Relaxed structures: NaAg2

In NaAg2, every Na atom was replaced by Li, Sr or Cd. Each began in the structure of NaAg2, and the atoms and the lattice relaxed within its symmetry.

SrAg2 (Fd-3m), relaxed in PBE (GPAW):
{"group": "Fd-3m", "origin": 2, "cell": {"a": 8.435}, "sites": [["Ag", "16d", 0, 0, 0.5], ["Sr", "8a", 0.125, 0.125, 0.125]]}

CdAg2 (Fd-3m), unstable to distortion according to a learned potential, relaxed in PBE (GPAW):
{"group": "Fd-3m", "origin": 2, "cell": {"a": 7.85}, "sites": [["Ag", "16d", 0, 0, 0.5], ["Cd", "8a", 0.125, 0.125, 0.125]]}

SrAg2 (Fd-3m), held on the lattice of NaAg2, relaxed in PBE (GPAW):
{"group": "Fd-3m", "origin": 2, "cell": {"a": 8.018}, "sites": [["Ag", "16d", 0, 0, 0.5], ["Sr", "8a", 0.125, 0.125, 0.125]]}
